Relaxed structures: AlP

Films of AlP with (110) faces were cut to different thicknesses. Each has the bulk's composition, and bare surfaces. The in-plane lattice was held at the bulk's, and all atoms relaxed.

The (110) surface of AlP (F-43m), 13.6 Å film, relaxed in PBEsol:
14
Lattice="5.4705 0 0 0 3.8682 0 0 0 24.6168" pbc="T T F"
P 1.298 0 6.321
Al 2.404 1.934 6.968
Al 0.096 0 8.354
P 4.197 1.934 8.456
P 1.425 0 10.351
Al 2.806 1.934 10.393
Al 0.084 0 12.308
P 4.185 1.934 12.308
Al 2.806 1.934 14.224
P 1.425 0 14.266
P 4.197 1.934 16.16
Al 0.096 0 16.263
Al 2.404 1.934 17.648
P 1.298 0 18.296

The (110) surface of AlP (F-43m), 17.4 Å film, relaxed in PBEsol:
18
Lattice="5.4705 0 0 0 3.8682 0 0 0 28.4891" pbc="T T F"
P 1.283 0 6.322
Al 2.388 1.934 6.972
Al 0.08 0 8.354
P 4.181 1.934 8.461
P 1.41 0 10.35
Al 2.791 1.934 10.399
Al 0.062 0 12.299
P 4.164 1.934 12.32
P 1.421 0 14.245
Al 2.788 1.934 14.245
Al 0.062 0 16.19
P 4.164 1.934 16.169
P 1.41 0 18.139
Al 2.791 1.934 18.09
P 4.181 1.934 20.028
Al 0.08 0 20.135
Al 2.388 1.934 21.517
P 1.283 0 22.167
